Computed properties of MgAg2GeTe4 (I-4)

The starting structure is that of Cu2ZnGeTe4 (I-4), with Zn replaced by Mg and Cu replaced by Ag.

PBEsol: plane-wave DFT (GPAW), gave the structure
HSE06@PBE: hybrid DFT (GPAW), at the PBEsol geometry
PET-MAD-S 1.6: machine-learned potential, relaxed for itself

Computing times, on virtual CPUs of a shared server
Method | k-points | One run
PBEsol (GPAW) | 6×6×6 | 3.7 min on 4 CPUs
HSE06@PBE (GPAW) | 3×3×3 | 3.5 min on 2 CPUs
PET-MAD-S 1.6 | n/a | under 1 s on 1 CPU
One run is the wall time to compute the 8-atom cell from scratch, at fixed geometry with those k-points, plus any analysis of its bands, orbitals and charges, which differs between methods.

The HSE06@PBE k-mesh misses a band edge, which was reached by a step of 0.51 eV along the PBEsol bands. Spin-orbit coupling is left out of the properties listed below, though the crystal holds Te. A review of the runs doubts the band gap from HSE06@PBE (GPAW), as the step to a band edge, which was taken from another method's bands, may not hold here.

data_MgAg2GeTe4
_symmetry_space_group_name_H-M 'I-4'
_symmetry_Int_Tables_number 82
_cell_length_a 6.302
_cell_length_b 6.302
_cell_length_c 12.45
_cell_angle_alpha 90
_cell_angle_beta 90
_cell_angle_gamma 90
loop_
_atom_site_label
_atom_site_fract_x
_atom_site_fract_y
_atom_site_fract_z
Mg1 0 0.5 0.25
Ge1 0 0 0.5
Ag1 0 0 0
Ag2 0.5 0 0.25
Te1 0.2447 0.2365 0.379

Mg has 4 Te at 2.78 Å; Ag has 4 Te at 2.72 to 2.76 Å; Ge has 4 Te at 2.62 Å.

At 0 K, PET-MAD-S 1.6 finds no imaginary vibration in a supercell of 64 atoms.

Property | Method and value
Band gap (eV) | PBEsol gives 0.22, HSE06@PBE gives 0.97
Formation energy (eV/atom) | PBEsol gives −0.217, PET-MAD-S 1.6 gives −0.344
Volume per atom (Å³) | PBEsol gives 30.90, PET-MAD-S 1.6 gives 31.92
Bulk modulus (GPa) | PET-MAD-S 1.6 gives 42

The PBEsol gap is so narrow that the bands may be crossed or inverted.